Relaxed structures: Na2CrO4

In Na2CrO4, every Cr atom was replaced by S, Mo or W. Each began in the structure of Na2CrO4, and the atoms and the lattice relaxed within its symmetry.

Na2CrO4 (Cmcm), relaxed in PBE (our DFT code) (doubtful):
{"group": "Cmcm", "cell": {"a": 5.984, "b": 9.362, "c": 7.171}, "sites": [["Cr", "4c", 0, 0.1466, 0.25], ["Na", "4b", 0, 0.5, 0], ["Na", "4c", 0, 0.182, 0.75], ["O", "8f", 0, 0.2489, 0.0635], ["O", "8g", 0.2262, 0.0428, 0.25]]}

Na2CrO4 (Cmcm), relaxed in LDA (SIESTA) (doubtful):
{"group": "Cmcm", "cell": {"a": 5.682, "b": 8.999, "c": 7.022}, "sites": [["Cr", "4c", 0, 0.145, 0.25], ["Na", "4b", 0, 0.5, 0], ["Na", "4c", 0, 0.1883, 0.75], ["O", "8f", 0, 0.2505, 0.0611], ["O", "8g", 0.2359, 0.038, 0.25]]}

Na2SO4 (Cmcm), relaxed in PBE (our DFT code):
{"group": "Cmcm", "cell": {"a": 5.725, "b": 9.079, "c": 7.04}, "sites": [["Na", "4b", 0, 0.5, 0], ["Na", "4c", 0, 0.1847, 0.75], ["O", "8f", 0, 0.2458, 0.0775], ["O", "8g", 0.2134, 0.0537, 0.25], ["S", "4c", 0, 0.1511, 0.25]]}

Na2SO4 (Cmcm), relaxed in r2SCAN (our DFT code):
{"group": "Cmcm", "cell": {"a": 5.598, "b": 8.878, "c": 6.935}, "sites": [["Na", "4b", 0, 0.5, 0], ["Na", "4c", 0, 0.1887, 0.75], ["O", "8f", 0, 0.2458, 0.0767], ["O", "8g", 0.2161, 0.0517, 0.25], ["S", "4c", 0, 0.15, 0.25]]}

Na2MoO4 (Cmcm), relaxed in PBE (our DFT code):
{"group": "Cmcm", "cell": {"a": 6.309, "b": 9.623, "c": 7.245}, "sites": [["Mo", "4c", 0, 0.1463, 0.25], ["Na", "4b", 0, 0.5, 0], ["Na", "4c", 0, 0.1824, 0.75], ["O", "8f", 0, 0.2534, 0.0511], ["O", "8g", 0.2281, 0.0358, 0.25]]}

Na2MoO4 (Cmcm), relaxed in r2SCAN (our DFT code):
{"group": "Cmcm", "cell": {"a": 6.161, "b": 9.42, "c": 7.164}, "sites": [["Mo", "4c", 0, 0.1454, 0.25], ["Na", "4b", 0, 0.5, 0], ["Na", "4c", 0, 0.1859, 0.75], ["O", "8f", 0, 0.254, 0.0502], ["O", "8g", 0.2319, 0.033, 0.25]]}

Na2WO4 (Cmcm), relaxed in PBE (our DFT code):
{"group": "Cmcm", "cell": {"a": 6.353, "b": 9.637, "c": 7.256}, "sites": [["Na", "4b", 0, 0.5, 0], ["Na", "4c", 0, 0.1839, 0.75], ["O", "8f", 0, 0.254, 0.0497], ["O", "8g", 0.228, 0.0353, 0.25], ["W", "4c", 0, 0.1463, 0.25]]}

Na2WO4 (Cmcm), relaxed in r2SCAN (our DFT code):
{"group": "Cmcm", "cell": {"a": 6.201, "b": 9.431, "c": 7.174}, "sites": [["Na", "4b", 0, 0.5, 0], ["Na", "4c", 0, 0.1874, 0.75], ["O", "8f", 0, 0.2545, 0.049], ["O", "8g", 0.2317, 0.0325, 0.25], ["W", "4c", 0, 0.1454, 0.25]]}

Na2WO4 (Cmcm), relaxed in LDA (SIESTA):
{"group": "Cmcm", "cell": {"a": 6.035, "b": 9.296, "c": 7.098}, "sites": [["Na", "4b", 0, 0.5, 0], ["Na", "4c", 0, 0.1876, 0.75], ["O", "8f", 0, 0.2562, 0.0468], ["O", "8g", 0.2379, 0.0301, 0.25], ["W", "4c", 0, 0.1452, 0.25]]}

Na2MoO4 (Cmcm), held on the lattice of Na2CrO4, relaxed in PBE (our DFT code):
{"group": "Cmcm", "cell": {"a": 5.984, "b": 9.362, "c": 7.171}, "sites": [["Mo", "4c", 0, 0.1442, 0.25], ["Na", "4b", 0, 0.5, 0], ["Na", "4c", 0, 0.1876, 0.75], ["O", "8f", 0, 0.2537, 0.0497], ["O", "8g", 0.2386, 0.0302, 0.25]]}

Na2MoO4 (Cmcm), held on the lattice of Na2CrO4, relaxed in r2SCAN (our DFT code):
{"group": "Cmcm", "cell": {"a": 5.84, "b": 9.151, "c": 7.085}, "sites": [["Mo", "4c", 0, 0.1431, 0.25], ["Na", "4b", 0, 0.5, 0], ["Na", "4c", 0, 0.1911, 0.75], ["O", "8f", 0, 0.2542, 0.0486], ["O", "8g", 0.2422, 0.0268, 0.25]]}
